Orthorhombic GdY2Ge4 from first principles

The starting structure is that of Y3Ge4 (Cmcm), with the Y on one of its sites replaced by Gd.

Method
VASP relaxed the atoms and the lattice in PBE+U, with PBE PAW potentials (Ge_d, Y_sv, Gd), a 520 eV cutoff, Gaussian smearing of 0.1 eV, U = 6 eV on Gd f and 7×7×1 k-points along the computed cell's own vectors. The spins are collinear and spin–orbit coupling is left out, so no moment has an orbital part. An atom's moment is the part within a sphere round it, so the atoms' moments needn't add up to the cell's. In a test, a search of spin orders like the one below ended with antiparallel spins for three in four known antiferromagnets, and with parallel ones for seven in eight ferromagnets.

Computing times, on virtual CPUs of a shared Intel Xeon server
Method | k-points | Work | Runs | Total CPU time
PBE+U (VASP) | 7×7×1 | 1 cell of 28 atoms, relaxed | 8 | 53 h
A total includes any relaxation, mostly from another method's geometry, and further runs for band edges, spin states, other properties or references, whose cells and meshes can differ.

The PBE+U formation energy is against the pure elements, each relaxed by the same method, and has no fitted corrections. In a test on known compounds, such values lay typically 0.05 eV per atom from measured enthalpies, and over 0.18 in one case of ten. It doesn't show whether the crystal is stable against other compounds.

Structure
The crystal is orthorhombic (Cmcm). Its 28-atom cell in POSCAR format:
GdY2Ge4
1.0
-4.0953 0 0
-2.0477 5.3824 0
0 0 -28.7041
Ge Y Gd
16 8 4
Direct
0.7707 0.4587 0.875
0.2293 0.5413 0.625
0 0 0.75
0 0 0
0.6186 0.7628 0.8038
0.3814 0.2372 0.6962
0.6186 0.7628 0.9462
0.3814 0.2372 0.5538
0.7707 0.4587 0.375
0.2293 0.5413 0.125
0 0 0.25
0 0 0.5
0.6186 0.7628 0.3038
0.3814 0.2372 0.1962
0.6186 0.7628 0.4462
0.3814 0.2372 0.0538
0.6711 0.6578 0.7015
0.3289 0.3422 0.7985
0.3289 0.3422 0.9515
0.6711 0.6578 0.5485
0.6711 0.6578 0.2015
0.3289 0.3422 0.2985
0.3289 0.3422 0.4515
0.6711 0.6578 0.0485
0.0432 0.9136 0.875
0.9568 0.0864 0.625
0.0432 0.9136 0.375
0.9568 0.0864 0.125

Spin moments in μB, in the same order of atoms:
PBE+U: −0.02 −0.02 −0.01 0.00 −0.02 −0.02 −0.01 −0.01 0.02 0.02 0.01 0.00 0.02 0.02 0.01 0.01 0.00 0.00 0.00 0.00 0.00 0.00 0.00 0.00 6.93 6.93 −6.93 −6.93

Results
Net spin moment of the 28-atom cell: PBE+U gives 0.00 μB
Formation energy: PBE+U gives −0.789 eV/atom
Volume: PBE+U gives 22.60 Å³ per atom

In PBE+U the state given has antiparallel spins that cancel, and no gap or one of under 0.1 eV. Its spins started with sizes of 7 μB on Gd. The cell was doubled to hold this order. The crystal was first relaxed from a start with parallel spins, and two other patterns of signs were then tried at that geometry. The lower lay 2 meV per atom of Gd below the first state, so it was relaxed in its turn and is the one given. The first had parallel spins, with a net moment of 28.48 μB for this cell. So small a difference leaves the true order open. The relaxation kept the symmetry of the atoms and their starting spins. Any distortions of under 0.02 Å were then averaged out.